PdRuGeSi (Pmn21)

This crystal was derived from PdNiGeSi (Pmn21; itself made from NiSi by substitution) by replacing Ni by Ru.

How was it computed?
PBE: plane-wave DFT (VASP), gave the structure
PET-OMat-S: machine-learned potential, relaxed for itself

Computing times, on virtual CPUs of a shared server
Method | k-points | One run
PBE (VASP) | 10×6×6 | 2.6 min on 2 CPUs
PET-OMat-S | n/a | under 1 s on 1 CPU
One run is the wall time to compute the 8-atom cell from scratch, at fixed geometry with those k-points, plus any analysis of its bands, orbitals and charges, which differs between methods.

Where are the atoms?
The crystal is orthorhombic (Pmn21). Its primitive cell in extended XYZ format, in Å:
8
Lattice="3.18 0 0 0 5.728 0 0 0 6.5475" pbc="T T T"
Si 1.59 3.178 3.649
Si 0 2.55 0.376
Ru 0 1.491 4.584
Ru 1.59 4.237 1.311
Ge 0 5.349 2.903
Ge 1.59 0.378 6.176
Pd 1.59 1.456 1.959
Pd 0 4.272 5.232

What does the calculation predict?
Method | Formation energy (eV/atom) | Volume per atom (Å³) | Bulk modulus (GPa)
PBE | −0.478 | 14.91 | n/a
PET-OMat-S | −0.458 | 14.91 | 168

It has no band gap in PBE.

What is known of its stability?
At 0 K, PET-OMat-S finds no imaginary vibration in a supercell of 16 atoms.